Computed properties of Ti2OTeCl2 (Pmm2)

Ti2OTeCl2 was modelled from Cr2OSBr2 (Pmm2; itself made from CrSBr by substitution) by replacing S by Te, then replacing Br by Cl, then replacing Cr by Ti.

How was it computed?
VASP relaxed the cell in rev-vdW-DF2, with PBE PAW potentials (O, Cl, Ti_sv, Te), a 520 eV cutoff, Gaussian smearing of 0.1 eV.

Computing times, on virtual CPUs of a shared server
Method | k-points | One run
rev-vdW-DF2 (VASP) | 11×7×5 | 1.8 min on 6 CPUs
r2SCAN+rVV10 (VASP) | 11×7×5 | 3.5 min on 8 CPUs
One run is the wall time to compute the 6-atom cell from scratch, at fixed geometry with those k-points, plus any analysis of its bands, orbitals and charges, which differs between methods.

A machine-learned potential finds that this structure, once disturbed, distorts and gains at least 99 meV per atom. The density of states is a broadened average over interpolated bands, and can be 20% or more from the value at the Fermi level itself.

What does the calculation predict?
Formation energy (eV/atom): rev-vdW-DF2 gives −1.616
Volume per atom (Å³): rev-vdW-DF2 gives 20.52
Density of states at E_F (states/eV per atom): rev-vdW-DF2 gives 0.58

It has no band gap in rev-vdW-DF2, and the states at the Fermi level are mainly Ti d.

Where are the atoms?
data_Ti2OTeCl2
_symmetry_space_group_name_H-M 'Pmm2'
_symmetry_Int_Tables_number 25
_cell_length_a 3.328
_cell_length_b 4.943
_cell_length_c 7.484
_cell_angle_alpha 90
_cell_angle_beta 90
_cell_angle_gamma 90
loop_
_atom_site_label
_atom_site_fract_x
_atom_site_fract_y
_atom_site_fract_z
O1 0 0 0.0903
Te1 0.5 0.5 0.8165
Ti1 0.5 0 0.9581
Ti2 0 0.5 0.1097
Cl1 0 0 0.6841
Cl2 0.5 0.5 0.3413